Relaxed structures: Mg4La2PtCu

Films of Mg4La2PtCu with (010) faces were cut to different thicknesses. Each has the bulk's composition, and bare surfaces. Indices refer to the conventional cell of the ordered crystal (Amm2). The in-plane lattice was held at the bulk's, and all atoms relaxed.

Mg4La2PtCu (Amm2), relaxed in r2SCAN+SOC:
{"group": "Amm2", "cell": {"a": 8.214, "b": 4.4, "c": 10.36}, "sites": [["Cu", "2b", 0.5, 0, 0.1695], ["La", "2a", 0, 0, 0.9979], ["La", "2b", 0.5, 0, 0.883], ["Mg", "4c", 0.1935, 0, 0.2828], ["Mg", "4c", 0.3043, 0, 0.5937], ["Pt", "2a", 0, 0, 0.7138]]}

The (010) surface of Mg4La2PtCu (Amm2), 4.3 Å film, relaxed in r2SCAN:
16
Lattice="10.357 0 0 0 8.234 0 0 0 15.1668" pbc="T T F"
Mg 2.28 2.063 6.248
Mg 2.28 6.171 6.248
Mg 9.318 2.072 6.264
Mg 9.318 6.162 6.264
La 5.805 0 6.679
La 5.816 4.117 6.768
Pt 3.214 0 7.578
Pt 8.392 0 7.589
Cu 3.219 4.117 7.56
Cu 8.397 4.117 7.607
La 0.638 4.117 8.398
La 0.626 0 8.488
Mg 4.139 2.072 8.903
Mg 7.459 2.063 8.919
Mg 4.139 6.162 8.903
Mg 7.459 6.171 8.919

The (010) surface of Mg4La2PtCu (Amm2), 4.3 Å film, relaxed in PBEsol:
16
Lattice="10.246 0 0 0 8.1874 0 0 0 15.1668" pbc="T T F"
Mg 2.225 2.039 6.222
Mg 2.225 6.148 6.222
Mg 9.219 2.089 6.285
Mg 9.219 6.099 6.285
La 5.745 0 6.676
La 5.798 4.094 6.76
Cu 3.2 4.094 7.477
Pt 3.179 0 7.572
Pt 8.302 0 7.594
Cu 8.323 4.094 7.69
La 0.675 4.094 8.407
La 0.622 0 8.491
Mg 7.348 2.039 8.945
Mg 4.096 2.089 8.882
Mg 4.096 6.099 8.882
Mg 7.348 6.148 8.945

The (010) surface of Mg4La2PtCu (Amm2), 4.3 Å film, relaxed in r2SCAN+SOC:
16
Lattice="10.3603 0 0 0 8.2172 0 0 0 15.1668" pbc="T T F"
Mg 2.284 2.058 6.251
Mg 9.322 2.064 6.258
Mg 2.284 6.159 6.251
Mg 9.322 6.154 6.258
La 5.806 0 6.676
La 5.812 4.109 6.769
Pt 3.215 0 7.582
Pt 8.395 0 7.585
Cu 3.218 4.109 7.571
Cu 8.398 4.109 7.596
La 0.632 4.109 8.397
La 0.626 0 8.491
Mg 4.142 2.064 8.908
Mg 7.465 2.058 8.916
Mg 4.142 6.154 8.908
Mg 7.465 6.159 8.916

The (010) surface of Mg4La2PtCu (Amm2), 6.5 Å film, relaxed in r2SCAN:
24
Lattice="10.357 0 0 0 8.234 0 0 0 17.3336" pbc="T T F"
La 5.336 0 6.477
Mg 9.401 2.422 6.463
Mg 9.401 5.812 6.463
Mg 2.235 1.636 6.596
La 6.324 4.117 6.555
Mg 2.235 6.598 6.596
Cu 3.39 4.117 6.703
Pt 8.087 0 6.754
Pt 3.227 0 8.667
La 10.307 0 8.667
Mg 7.364 1.7 8.667
Mg 4.283 2.489 8.667
La 1.15 4.117 8.667
Cu 8.492 4.117 8.667
Mg 4.283 5.745 8.667
Mg 7.364 6.534 8.667
Pt 8.087 0 10.58
Cu 3.39 4.117 10.631
Mg 2.235 1.636 10.738
Mg 2.235 6.598 10.738
La 6.324 4.117 10.779
La 5.336 0 10.856
Mg 9.401 2.422 10.87
Mg 9.401 5.812 10.87

The (010) surface of Mg4La2PtCu (Amm2), 6.5 Å film, relaxed in PBEsol:
24
Lattice="10.246 0 0 0 8.1874 0 0 0 17.3336" pbc="T T F"
La 5.272 0 6.521
Mg 9.313 2.418 6.486
Mg 9.313 5.77 6.486
Mg 2.195 1.628 6.59
La 6.259 4.094 6.594
Mg 2.195 6.56 6.59
Cu 3.349 4.094 6.709
Pt 8.013 0 6.763
Pt 3.175 0 8.667
La 10.203 0 8.667
Mg 7.274 1.692 8.667
Mg 4.235 2.478 8.667
La 1.164 4.094 8.667
Cu 8.413 4.094 8.667
Mg 4.235 5.709 8.667
Mg 7.274 6.496 8.667
Pt 8.013 0 10.57
Cu 3.349 4.094 10.624
Mg 2.195 1.628 10.744
La 6.259 4.094 10.74
Mg 2.195 6.56 10.744
La 5.272 0 10.812
Mg 9.313 2.418 10.848
Mg 9.313 5.77 10.848

The (010) surface of Mg4La2PtCu (Amm2), 6.5 Å film, relaxed in r2SCAN+SOC:
24
Lattice="10.3603 0 0 0 8.2172 0 0 0 17.3336" pbc="T T F"
La 5.339 0 6.472
Mg 9.401 2.413 6.457
Mg 9.401 5.804 6.457
Mg 2.236 1.632 6.604
La 6.33 4.109 6.553
Mg 2.236 6.585 6.604
Pt 8.088 0 6.746
Cu 3.394 4.109 6.7
Pt 3.221 0 8.667
La 10.307 0 8.667
Mg 7.366 1.691 8.667
Mg 4.287 2.481 8.667
La 1.148 4.109 8.667
Cu 8.499 4.109 8.667
Mg 4.287 5.736 8.667
Mg 7.366 6.527 8.667
Pt 8.088 0 10.587
Cu 3.394 4.109 10.634
Mg 2.236 1.632 10.73
Mg 2.236 6.585 10.73
La 6.33 4.109 10.781
La 5.339 0 10.862
Mg 9.401 2.413 10.876
Mg 9.401 5.804 10.876

The (010) surface of Mg4La2PtCu (Amm2), 8.7 Å film, relaxed in r2SCAN:
32
Lattice="10.357 0 0 0 8.234 0 0 0 19.5004" pbc="T T F"
Mg 9.355 2.411 6.436
Mg 9.355 5.823 6.436
La 5.345 0 6.5
Mg 2.248 1.678 6.484
Mg 2.248 6.556 6.484
La 6.357 4.117 6.609
Cu 3.468 4.117 6.673
Pt 8.068 0 6.771
La 0.002 0 8.529
Pt 3.055 0 8.518
La 1.182 4.117 8.562
Cu 8.525 4.117 8.636
Mg 4.26 2.481 8.68
Mg 4.26 5.753 8.68
Mg 7.387 1.619 8.779
Mg 7.387 6.615 8.779
Mg 2.208 1.619 10.722
Mg 2.208 6.615 10.722
Mg 9.438 2.481 10.821
Mg 9.438 5.753 10.821
Cu 3.347 4.117 10.864
La 6.36 4.117 10.938
La 5.18 0 10.971
Pt 8.233 0 10.982
Pt 2.89 0 12.73
Cu 8.647 4.117 12.827
La 1.179 4.117 12.892
La 0.167 0 13
Mg 7.426 1.678 13.017
Mg 7.426 6.556 13.017
Mg 4.176 2.411 13.064
Mg 4.176 5.823 13.064

The (010) surface of Mg4La2PtCu (Amm2), 8.7 Å film, relaxed in PBEsol:
32
Lattice="10.246 0 0 0 8.1874 0 0 0 19.5004" pbc="T T F"
Mg 2.206 1.669 6.505
Mg 9.267 2.405 6.469
Mg 9.267 5.782 6.469
Mg 2.206 6.519 6.505
La 5.275 0 6.551
Cu 3.421 4.094 6.703
La 6.292 4.094 6.657
Pt 7.99 0 6.796
Pt 3.031 0 8.536
La 10.242 0 8.558
La 1.189 4.094 8.587
Cu 8.44 4.094 8.642
Mg 4.227 2.475 8.701
Mg 4.227 5.712 8.701
Mg 7.29 1.616 8.79
Mg 7.29 6.572 8.79
Mg 2.167 1.616 10.71
Mg 2.167 6.572 10.71
Mg 9.35 2.475 10.8
Mg 9.35 5.712 10.8
La 5.119 0 10.943
Cu 3.317 4.094 10.858
La 6.312 4.094 10.913
Pt 8.154 0 10.964
Pt 2.867 0 12.705
La 1.169 4.094 12.844
Cu 8.544 4.094 12.798
La 0.152 0 12.949
Mg 7.329 1.669 12.995
Mg 4.144 2.405 13.031
Mg 4.144 5.782 13.031
Mg 7.329 6.519 12.995

The (010) surface of Mg4La2PtCu (Amm2), 8.7 Å film, relaxed in r2SCAN+SOC:
32
Lattice="10.3603 0 0 0 8.2172 0 0 0 19.5004" pbc="T T F"
Mg 9.355 2.403 6.431
Mg 9.355 5.814 6.431
La 5.349 0 6.496
Mg 2.247 1.674 6.489
Mg 2.247 6.543 6.489
La 6.361 4.109 6.612
Cu 3.469 4.109 6.668
Pt 8.07 0 6.77
Pt 3.06 0 8.513
La 10.356 0 8.533
La 1.182 4.109 8.565
Cu 8.532 4.109 8.636
Mg 4.26 2.475 8.677
Mg 4.26 5.742 8.677
Mg 7.391 1.611 8.783
Mg 7.391 6.606 8.783
Mg 2.211 1.611 10.717
Mg 2.211 6.606 10.717
Mg 9.441 2.475 10.824
Mg 9.441 5.742 10.824
Cu 3.352 4.109 10.865
La 6.362 4.109 10.936
La 5.176 0 10.968
Pt 8.24 0 10.988
Pt 2.89 0 12.731
Cu 8.649 4.109 12.832
La 1.181 4.109 12.889
La 0.169 0 13.005
Mg 7.427 1.674 13.012
Mg 7.427 6.543 13.012
Mg 4.174 2.403 13.07
Mg 4.174 5.814 13.07

The (010) surface of Mg4La2PtCu (Amm2), 10.8 Å film, relaxed in r2SCAN:
40
Lattice="10.357 0 0 0 8.234 0 0 0 21.6672" pbc="T T F"
Mg 9.372 2.406 6.428
Mg 9.372 5.828 6.428
La 5.366 0 6.512
Mg 2.241 1.674 6.478
Mg 2.241 6.56 6.478
Cu 3.422 4.117 6.639
La 6.308 4.117 6.599
Pt 8.093 0 6.75
Pt 3.04 0 8.542
La 0.03 0 8.568
La 1.181 4.117 8.585
Cu 8.575 4.117 8.577
Mg 7.42 1.648 8.72
Mg 4.212 2.487 8.667
Mg 4.212 5.747 8.667
Mg 7.42 6.586 8.72
La 5.17 0 10.834
Pt 8.152 0 10.834
Mg 2.22 1.578 10.834
Mg 9.438 2.512 10.834
Cu 3.387 4.117 10.834
La 6.392 4.117 10.834
Mg 9.438 5.722 10.834
Mg 2.22 6.656 10.834
Mg 7.42 1.648 12.947
Mg 7.42 6.586 12.947
Mg 4.212 2.487 13
Mg 4.212 5.747 13
La 0.03 0 13.099
Pt 3.04 0 13.125
La 1.181 4.117 13.082
Cu 8.575 4.117 13.09
Pt 8.093 0 14.917
Cu 3.422 4.117 15.028
La 6.308 4.117 15.068
La 5.366 0 15.155
Mg 2.241 1.674 15.189
Mg 9.372 2.406 15.239
Mg 9.372 5.828 15.239
Mg 2.241 6.56 15.189

The (010) surface of Mg4La2PtCu (Amm2), 10.8 Å film, relaxed in PBEsol:
40
Lattice="10.246 0 0 0 8.1874 0 0 0 21.6672" pbc="T T F"
Mg 2.197 1.668 6.518
Mg 9.282 2.403 6.477
Mg 9.282 5.785 6.477
Mg 2.197 6.52 6.518
La 5.291 0 6.584
Cu 3.382 4.094 6.685
La 6.25 4.094 6.659
Pt 8.01 0 6.791
La 0.016 0 8.603
Pt 3.009 0 8.574
La 1.192 4.094 8.618
Cu 8.488 4.094 8.61
Mg 4.183 2.477 8.702
Mg 4.183 5.711 8.702
Mg 7.32 1.646 8.751
Mg 7.32 6.541 8.751
La 5.117 0 10.834
Pt 8.091 0 10.834
Mg 2.18 1.572 10.834
Mg 9.356 2.506 10.834
Cu 3.346 4.094 10.834
La 6.332 4.094 10.834
Mg 9.356 5.681 10.834
Mg 2.18 6.615 10.834
Mg 7.32 1.646 12.917
Mg 7.32 6.541 12.917
Mg 4.183 2.477 12.965
La 1.192 4.094 13.049
Mg 4.183 5.711 12.965
La 0.016 0 13.065
Pt 3.009 0 13.094
Cu 8.488 4.094 13.058
Pt 8.01 0 14.876
Cu 3.382 4.094 14.982
La 6.25 4.094 15.008
La 5.291 0 15.083
Mg 2.197 1.668 15.15
Mg 2.197 6.52 15.15
Mg 9.282 2.403 15.19
Mg 9.282 5.785 15.19

The (010) surface of Mg4La2PtCu (Amm2), 10.8 Å film, relaxed in r2SCAN+SOC:
40
Lattice="10.3603 0 0 0 8.2172 0 0 0 21.6672" pbc="T T F"
Mg 9.373 2.4 6.423
Mg 9.373 5.817 6.423
La 5.366 0 6.507
Mg 2.243 1.668 6.482
Mg 2.243 6.549 6.482
Cu 3.425 4.109 6.637
La 6.313 4.109 6.597
Pt 8.094 0 6.747
Pt 3.041 0 8.542
La 0.024 0 8.568
La 1.185 4.109 8.588
Cu 8.58 4.109 8.579
Mg 7.421 1.641 8.72
Mg 4.214 2.48 8.666
Mg 4.214 5.738 8.666
Mg 7.421 6.576 8.72
La 5.169 0 10.834
Pt 8.159 0 10.834
Mg 2.224 1.569 10.834
Mg 9.439 2.505 10.834
Cu 3.389 4.109 10.834
La 6.394 4.109 10.834
Mg 9.439 5.712 10.834
Mg 2.224 6.648 10.834
Mg 7.421 1.641 12.947
Mg 7.421 6.576 12.947
Mg 4.214 2.48 13.001
Mg 4.214 5.738 13.001
La 0.024 0 13.099
Pt 3.041 0 13.125
La 1.185 4.109 13.079
Cu 8.58 4.109 13.089
Pt 8.094 0 14.921
Cu 3.425 4.109 15.03
La 6.313 4.109 15.07
La 5.366 0 15.16
Mg 2.243 1.668 15.185
Mg 9.373 2.4 15.244
Mg 9.373 5.817 15.244
Mg 2.243 6.549 15.185
